Pd6NiAg (P4/mmm)

The starting structure is a calculated one from the Alexandria database (agm003774706).

Structure relaxed by PBEsol in the program VASP. Relaxed separately: the machine-learned potential MACE-MPA-0.

Computing times, on virtual CPUs of a shared Intel Xeon server
Method | k-points | One run
PBEsol (VASP) | 10×10×5 | not given
MACE-MPA-0 | n/a | under 1 s on 1 CPU
PBEsol+DMFT (w2dynamics) | 10×10×6 | 24 min on 16 CPUs
One run is the wall time to compute the 8-atom cell from scratch, at fixed geometry with those k-points, plus any analysis of its bands, orbitals and charges, which differs between methods. DMFT's k-points and times are for primitive cells, which can have fewer atoms, and one run covers its bands and all the iterations of its loop.

The anisotropy is the energy with the spins across an axis, as a mean over such directions, less that with them along it. Here that axis is the crystal's main axis of symmetry. It is the spin-orbit part alone, with no dipolar or shape energy, for a perfectly ordered crystal at 0 K, from the magnetic force theorem on a finer k-mesh than the one listed (in the first method, 17×17×9). In tests on 17 metals, PBEsol gave the measured sign for 16, but came within a factor of two for only 10. Bulk Pd6NiAg was computed with parallel spins. At its relaxed geometry under PBEsol, one antiparallel start ends about 20 meV per magnetic atom higher, and no other order was tried.

Formation energy (eV/atom): PBEsol gives 0.018, MACE-MPA-0 gives 0.011
Spin moment per atom (μB): PBEsol gives 0.16
Volume per atom (Å³): PBEsol gives 14.31, MACE-MPA-0 gives 15.26
Magnetocrystalline anisotropy (positive for an easy axis), in meV/atom: PBEsol gives −0.016

It has no band gap in PBEsol, and the states at the Fermi level are mainly Pd d and Ni d. With 13×13×7 k-points in place of 10×10×5, PBEsol gives a spin moment per atom of 0.20 μB. Dynamical mean-field theory (PBEsol+DMFT in w2dynamics; U = 8.5 eV and J = 0.93 eV on Ni d; U = 5.1 eV and J = 0.7 eV on Pd d) describes the paramagnet at 600 K. Such results depend on U and J. The paramagnet is a metal whose carriers scatter off the localised d electrons of Ni, so no mass enhancement is given. It has unscreened d moments of up to 0.9 μB.

At 0 K, PBEsol finds no imaginary vibration at the zone centre.

data_Pd6NiAg
_symmetry_space_group_name_H-M 'P4/mmm'
_symmetry_Int_Tables_number 123
_cell_length_a 3.861
_cell_length_b 3.861
_cell_length_c 7.679
_cell_angle_alpha 90
_cell_angle_beta 90
_cell_angle_gamma 90
loop_
_atom_site_label
_atom_site_fract_x
_atom_site_fract_y
_atom_site_fract_z
Ni1 0 0 0
Pd1 0.5 0.5 0
Pd2 0.5 0.5 0.5
Pd3 0 0.5 0.2393
Ag1 0 0 0.5